Crystal record: Ta3Nb2Au (P4/mmm)

The starting structure is a calculated one from the Alexandria database (agm003438430).

We optimised the atoms and lattice with plane-wave r2SCAN in our DFT code, keeping the symmetry. We then ran the hybrid HSE06 (our DFT code) on the result. For comparison we relaxed it with PBEsol (our DFT code) and the machine-learned potential PET-OMAD-S.

Computing times, on virtual CPUs of a shared AMD EPYC server
Method | k-points | One run
r2SCAN (our DFT code) | 11×11×4 | 52 s on 1 CPU
r2SCAN (VASP) | 11×11×4 | not given
PBEsol (our DFT code) | 11×11×4 | 34 s on 1 CPU
r2SCAN-L (VASP) | 11×11×4 | not given
r2SCAN+SOC (our DFT code) | 11×11×4 | 74 s on 1 CPU
HSE06 (our DFT code) | 10×10×4 | 1.7 min on 6 CPUs
PET-OMAD-S | n/a | under 1 s on 1 CPU
One run is the wall time to compute the 6-atom cell from scratch, at fixed geometry with those k-points, plus any analysis of its bands, orbitals and charges, which differs between methods.

HSE06 tends to make a metal's bands too wide and its moments too large, so a GGA is often nearer to measurement. The density of states is a broadened average over interpolated bands, and can be 20% or more from the value at the Fermi level itself.

The crystal is tetragonal (P4/mmm). Its primitive cell in fractional coordinates:
a, b, c = 3.354, 3.354, 9.537 Å; α, β, γ = 90°, 90°, 90°
Nb 0.5 0.5 0.171
Nb 0.5 0.5 0.829
Ta 0 0 0
Ta 0 0 0.3287
Ta 0 0 0.6713
Au 0.5 0.5 0.5

At 0 K, PBEsol finds no imaginary vibration at the zone centre.

Property | r2SCAN | HSE06 | PBEsol | PET-OMAD-S
Formation energy (eV/atom) | −0.029 | n/a | −0.039 | −0.044
Volume per atom (Å³) | 17.88 | n/a | 17.49 | 17.51
Bulk modulus (GPa) | n/a | n/a | 204 | 178
Density of states at E_F (states/eV per atom) | 0.88 | 0.75 | 0.92 | n/a
Shear modulus (GPa) | n/a | n/a | 58 | 42
Debye temperature from elasticity (K) | n/a | n/a | 258 | 220
Highest phonon at Γ (cm⁻¹) | n/a | n/a | 222 | 195

It has no band gap in r2SCAN, and the states at the Fermi level are mainly Ta d and Nb d. It has none in HSE06 either.